Relaxed structures: CsLiCdO2

One point defect at a time was put into CsLiCdO2: Cd vacancy; H interstitial. The perfect cell has 30 atoms. Its lattice was held, and the atoms relaxed.

A neutral Cd vacancy in CsLiCdO2 (C2/m), 30-atom cell, spin-polarized, relaxed in r2SCAN:
29
Lattice="5.5207 5.7671 -0.0363 -5.5235 5.7645 0.0057 0.0308 1.6959 8.2107" pbc="T T T"
Cs 2.764 6.84 1.219
Cs 0.992 1.494 1.294
Cs -0.984 7.259 1.286
O 0.688 4.931 1.76
O -0.678 10.697 1.75
O -2.755 4.838 1.949
Cd -0.933 3.967 2.714
Cd 0.951 9.733 2.691
Li 4.538 5.769 3.649
O -0.919 2.034 3.684
Li 1.009 5.768 3.663
O 0.944 7.801 3.661
O -2.748 7.602 3.778
Li -2.748 5.723 3.862
Li -4.615 7.309 4.506
Li -0.876 7.31 4.492
Li 2.776 7.434 4.455
O 0.892 11.141 4.55
O -0.862 5.375 4.572
O 2.777 5.551 4.556
Cd -2.744 9.292 5.063
Cd -0.891 3.449 5.587
Cd 0.93 9.215 5.565
O 1.03 2.711 6.226
O -0.985 8.477 6.218
O 2.783 8.426 6.342
Cs 0.953 6.109 6.946
Cs -0.904 11.874 6.938
Cs -2.736 6.304 7.082

A neutral Cd vacancy in CsLiCdO2 (C2/m), 30-atom cell, spin-polarized, relaxed in PBEsol:
29
Lattice="5.4792 5.7454 -0.0227 -5.4819 5.7428 0.019 0.0305 1.7084 8.1174" pbc="T T T"
Cs 2.743 6.796 1.221
Cs 0.991 1.469 1.285
Cs -0.983 7.212 1.291
O 0.685 4.951 1.732
O -0.675 10.694 1.735
O -2.734 4.817 1.928
Cd 0.92 9.701 2.648
Cd -0.903 3.956 2.657
O -0.915 2.042 3.632
Li 1.004 5.736 3.62
Li 4.501 5.736 3.606
O 0.941 7.786 3.623
O -2.728 7.576 3.746
Li -2.727 5.698 3.812
Li 2.755 7.43 4.431
O -0.848 5.367 4.541
O 2.756 5.546 4.547
Li -4.573 7.305 4.471
Li -0.877 7.306 4.457
O 0.878 11.111 4.532
Cd -2.723 9.263 5.02
Cd -0.881 3.456 5.543
Cd 0.92 9.201 5.535
O 1.017 2.709 6.189
O -0.972 8.452 6.194
O 2.762 8.399 6.298
Cs 0.947 6.104 6.893
Cs -0.899 11.848 6.898
Cs -2.715 6.313 7.004

A neutral H interstitial in CsLiCdO2 (C2/m), 30-atom cell, spin-polarized, relaxed in r2SCAN:
31
Lattice="5.5207 5.7671 -0.0363 -5.5235 5.7645 0.0057 0.0308 1.6959 8.2107" pbc="T T T"
Cs 0.924 1.293 1.06
Cs 2.759 7.125 1.238
Cs -0.912 7.124 1.252
O 0.926 4.887 1.832
O -2.776 4.895 1.922
O -0.895 10.661 1.899
Cd 2.762 4.062 2.645
Cd -0.903 4.061 2.659
Cd 0.928 9.828 2.722
O -0.91 2.094 3.645
O -2.746 7.859 3.636
O 0.933 7.876 3.72
Li -2.717 5.887 3.801
Li 0.933 5.878 3.771
Li 4.584 5.889 3.773
Li -4.588 7.451 4.053
O -0.882 5.471 4.544
O 2.755 5.472 4.53
Li -0.88 7.455 4.492
Li 2.752 7.456 4.478
O 0.935 11.359 4.616
Cd -0.896 3.481 5.504
Cd -2.747 9.246 5.496
Cd 0.939 9.35 5.557
H -4.581 7.193 5.859
O 0.944 2.293 6.32
O 2.794 8.489 6.346
O -0.909 8.488 6.361
Cs 0.946 6.344 7.011
Cs -2.563 6.043 7.18
Cs -1.068 11.809 7.159

A neutral H interstitial in CsLiCdO2 (C2/m), 30-atom cell, spin-polarized, relaxed in PBEsol:
31
Lattice="5.4792 5.7454 -0.0227 -5.4819 5.7428 0.019 0.0305 1.7084 8.1174" pbc="T T T"
Cs 0.917 1.275 1.032
Cs 2.737 7.098 1.237
Cs -0.904 7.098 1.251
O 0.919 4.905 1.808
O -2.766 4.915 1.903
O -0.877 10.66 1.894
Cd -0.901 4.055 2.615
Cd 2.746 4.056 2.601
Cd 0.921 9.791 2.708
O -0.92 2.096 3.58
O -2.709 7.84 3.585
Li 0.926 5.843 3.736
O 0.926 7.852 3.687
Li -2.702 5.87 3.78
Li 4.554 5.871 3.752
Li -4.554 7.489 4.009
Li 2.724 7.444 4.444
O -0.872 5.453 4.526
O 2.731 5.454 4.512
Li -0.866 7.443 4.458
O 0.929 11.373 4.667
Cd -0.902 3.469 5.451
Cd -2.713 9.212 5.456
Cd 0.932 9.336 5.534
H -4.547 7.136 5.779
O 0.937 2.289 6.226
O -0.897 8.44 6.334
O 2.768 8.441 6.32
Cs 0.938 6.312 6.936
Cs -2.542 6.04 7.108
Cs -1.062 11.785 7.1
